UCuGa (P-62m)

This crystal was modelled from UNiGa (P-62m) by replacing Ni by Cu.

How was it computed?
PBEsol: plane-wave DFT, gave the structure
HSE06: hybrid DFT, relaxed for itself

Computing times, on virtual CPUs of a shared AMD EPYC server
Method | k-points | One run
PBEsol | 5×5×7 | 92 s on 2 CPUs
r2SCAN | 5×5×7 | 1.8 min on 2 CPUs
HSE06 | 5×5×7 | 2.7 min on 16 CPUs
One run is the wall time to compute the 9-atom cell from scratch, at fixed geometry with those k-points, plus any analysis of its bands, orbitals and charges, which differs between methods.

A machine-learned potential finds that this structure, once disturbed, distorts and gains at least 27 meV per atom. In compounds of U, Np and Pu the orbital moment opposes the spin and is usually the larger, so a spin moment doesn't compare with a measured moment. Several 5f metals to which DFT gives moments, such as δ-Pu and UAl2, really have no magnetic order. Spin-orbit coupling is strong in a 5f shell, and a method leaves it out unless its name or settings say otherwise. PBEsol: Without a Hubbard U, the 5f levels lie too near the Fermi level, and PBEsol's volumes for magnetic 5f compounds are typically 4 to 5% below the measured ones. HSE06: A partly filled 5f shell can settle in one of several states, which need not be the lowest, nor the same in every cell. HSE06 tends to make a metal's bands too wide and its moments too large, so a GGA is often nearer to measurement. Bulk UCuGa was computed with parallel spins. At its relaxed geometry under PBEsol, the lower of two antiparallel starts ends within 15 meV per magnetic atom, so the true order is left open.

Where are the atoms?
The crystal is hexagonal (P-62m). Its primitive cell in fractional coordinates:
a, b, c = 6.439, 6.439, 4.299 Å; α, β, γ = 90°, 90°, 120°
Cu 0.3333 0.6667 0
Cu 0.6667 0.3333 0
Cu 0 0 0.5
Ga 0.2394 0 0
Ga 0.7606 0.7606 0
Ga 0 0.2394 0
U 0.5626 0 0.5
U 0.4374 0.4374 0.5
U 0 0.5626 0.5

What does the calculation predict?
Property | PBEsol | HSE06
Formation energy (eV/atom) | 0.065 | −0.353
Spin moment per atom (μB) | 0.82 | 1.01
Volume per atom (Å³) | 17.16 | 18.96
Bulk modulus (GPa) | 117 | n/a

It has no band gap in PBEsol, and the states at the Fermi level are mainly U f. It has none in HSE06 either.

What is known of its stability?
At 0 K, PBEsol finds no imaginary vibration at the zone centre, though the machine-learned potential SevenNet-l3i5 finds it unstable, with imaginary vibration at the zone centre (down to 80i cm⁻¹). In PBEsol it is unstable against its elements.